Monoclinic TiMo4Al from first principles

The starting structure is a calculated one from the Alexandria database (agm005853668).

Method
The geometry is from r2SCAN (VASP, 450 eV cutoff) under symmetry constraints. Values from PBEsol (GPAW) and the machine-learned potential PET-OMat-S follow a separate relaxation.

Computing times, on virtual CPUs of a shared Intel Xeon server
Method | k-points | One run
r2SCAN (VASP) | 13×13×7 | not given
r2SCAN (GPAW) | 13×13×7 | 12 min on 8 CPUs
PBEsol (GPAW) | 13×13×7 | 2.6 min on 8 CPUs
PET-OMat-S | n/a | under 1 s on 1 CPU
One run is the wall time to compute the 6-atom cell from scratch, at fixed geometry with those k-points, plus any analysis of its bands, orbitals and charges, which differs between methods.

The density of states is a broadened average over interpolated bands, and can be 20% or more from the value at the Fermi level itself. The k-mesh alone can make changes of about 3% in the density of states, so its trend here is hardly resolved.

Structure
The crystal is monoclinic (C2/m). Its primitive cell in extended XYZ format, in Å:
6
Lattice="-1.5079 -1.5865 -4.675 -1.5079 1.5865 -4.675 6.3173 0 -0.0096" pbc="T T T"
Al 3.159 0 -0.005
Ti 0 0 0
Mo 3.238 0 -2.987
Mo 0.063 0 -6.372
Mo 0.043 0 -3.103
Mo 3.258 0 -6.257

Properties
Property | r2SCAN | PBEsol | PET-OMat-S
Formation energy (eV/atom) | −0.153 | −0.145 | −0.154
Volume per atom (Å³) | 15.63 | 15.26 | 15.73
Bulk modulus (GPa) | n/a | n/a | 185
Density of states at E_F (states/eV per atom) | 0.77 | 0.82 | n/a

It has no band gap in r2SCAN, and the states at the Fermi level are mainly Mo d.

Stability
At 0 K, PET-OMat-S finds no imaginary vibration in a supercell of 48 atoms.